Relaxed structures: InGa3NAs3

In InGa3NAs3, every In atom was replaced by Al or Sb. Each began in the structure of InGa3NAs3, and the atoms and the lattice relaxed within its symmetry.

InGa3NAs3 (Pm), relaxed in MS-PBEl (VASP):
{"group": "Pm", "cell": {"a": 5.462, "b": 3.9, "c": 7.92, "beta": 90.29}, "sites": [["As", "1a", 0.742, 0, 0.7369], ["As", "1b", 0.2414, 0.5, 0.4791], ["As", "1b", 0.2868, 0.5, 0.0175], ["Ga", "1a", 0.9693, 0, 0.4622], ["Ga", "1b", 0.4738, 0.5, 0.7405], ["Ga", "1b", 0.5662, 0.5, 0.2612], ["In", "1a", 0.974, 0, 0.0353], ["N", "1a", 0.7464, 0, 0.2673]]}

InGa3NAs3 (Pm), relaxed in OFR2 (VASP):
{"group": "Pm", "cell": {"a": 5.411, "b": 3.842, "c": 7.846, "beta": 90.42}, "sites": [["As", "1a", 0.7444, 0, 0.7351], ["As", "1b", 0.2423, 0.5, 0.4797], ["As", "1b", 0.2874, 0.5, 0.0174], ["Ga", "1a", 0.971, 0, 0.4625], ["Ga", "1b", 0.476, 0.5, 0.7417], ["Ga", "1b", 0.5639, 0.5, 0.2625], ["In", "1a", 0.9714, 0, 0.0347], ["N", "1a", 0.7437, 0, 0.2665]]}

InGa3NAs3 (Pm), relaxed in WC (SIESTA):
{"group": "Pm", "cell": {"a": 5.467, "b": 3.878, "c": 7.918, "beta": 90.44}, "sites": [["As", "1a", 0.7452, 0, 0.7359], ["As", "1b", 0.2419, 0.5, 0.4787], ["As", "1b", 0.2868, 0.5, 0.0176], ["Ga", "1a", 0.9702, 0, 0.4621], ["Ga", "1b", 0.4752, 0.5, 0.7412], ["Ga", "1b", 0.5659, 0.5, 0.2625], ["In", "1a", 0.9715, 0, 0.0358], ["N", "1a", 0.7433, 0, 0.2662]]}

AlGa3NAs3 (Pm), relaxed in r2SCAN (our DFT code):
{"group": "Pm", "cell": {"a": 5.282, "b": 3.816, "c": 7.676, "beta": 90.25}, "sites": [["Al", "1a", 0.9684, 0, 0.9563], ["As", "1a", 0.7542, 0, 0.2495], ["As", "1b", 0.2483, 0.5, 0.9801], ["As", "1b", 0.2523, 0.5, 0.5196], ["Ga", "1a", 0.9732, 0, 0.5396], ["Ga", "1b", 0.4768, 0.5, 0.2499], ["Ga", "1b", 0.5652, 0.5, 0.7517], ["N", "1a", 0.7616, 0, 0.7533]]}

AlGa3NAs3 (Pm), relaxed in HSE06 (our DFT code):
{"group": "Pm", "cell": {"a": 5.294, "b": 3.816, "c": 7.682, "beta": 90.26}, "sites": [["Al", "1a", 0.9676, 0, 0.9558], ["As", "1a", 0.7549, 0, 0.2493], ["As", "1b", 0.2478, 0.5, 0.9798], ["As", "1b", 0.2528, 0.5, 0.5198], ["Ga", "1a", 0.973, 0, 0.5403], ["Ga", "1b", 0.4766, 0.5, 0.2497], ["Ga", "1b", 0.5661, 0.5, 0.7521], ["N", "1a", 0.7611, 0, 0.7533]]}

SbGa3NAs3 (Pm), relaxed in PBEsol (our DFT code):
{"group": "Pm", "cell": {"a": 4.986, "b": 3.769, "c": 8.759, "beta": 90.28}, "sites": [["As", "1a", 0.7895, 0, 0.7208], ["As", "1b", 0.2503, 0.5, 0.4858], ["As", "1b", 0.3016, 0.5, 0.0167], ["Ga", "1a", 0.9556, 0, 0.4586], ["Ga", "1b", 0.4902, 0.5, 0.7353], ["Ga", "1b", 0.5536, 0.5, 0.2707], ["N", "1a", 0.743, 0, 0.2742], ["Sb", "1a", 0.9162, 0, 0.0378]]}

SbGa3NAs3 (Pm), relaxed in OFR2 (VASP):
{"group": "Pm", "cell": {"a": 5.042, "b": 3.768, "c": 8.689, "beta": 90.46}, "sites": [["As", "1a", 0.7829, 0, 0.7209], ["As", "1b", 0.248, 0.5, 0.4845], ["As", "1b", 0.302, 0.5, 0.0157], ["Ga", "1a", 0.9577, 0, 0.4605], ["Ga", "1b", 0.4908, 0.5, 0.7336], ["Ga", "1b", 0.5538, 0.5, 0.2714], ["N", "1a", 0.7422, 0, 0.2761], ["Sb", "1a", 0.9226, 0, 0.0372]]}

SbGa3NAs3 (Pm), relaxed in HSE06 (our DFT code):
{"group": "Pm", "cell": {"a": 5.044, "b": 3.795, "c": 8.781, "beta": 90.3}, "sites": [["As", "1a", 0.7834, 0, 0.28], ["As", "1b", 0.2462, 0.5, 0.5164], ["As", "1b", 0.2975, 0.5, 0.9804], ["Ga", "1a", 0.9554, 0, 0.5408], ["Ga", "1b", 0.4933, 0.5, 0.271], ["Ga", "1b", 0.5536, 0.5, 0.7289], ["N", "1a", 0.7475, 0, 0.7259], ["Sb", "1a", 0.9231, 0, 0.9566]]}

SbGa3NAs3 (Pm), relaxed in WC (SIESTA):
{"group": "Pm", "cell": {"a": 5.098, "b": 3.787, "c": 8.793, "beta": 90.79}, "sites": [["As", "1a", 0.7864, 0, 0.7211], ["As", "1b", 0.2494, 0.5, 0.4851], ["As", "1b", 0.3043, 0.5, 0.0149], ["Ga", "1a", 0.9574, 0, 0.4594], ["Ga", "1b", 0.4893, 0.5, 0.7353], ["Ga", "1b", 0.5538, 0.5, 0.272], ["N", "1a", 0.7386, 0, 0.2776], ["Sb", "1a", 0.9209, 0, 0.0347]]}
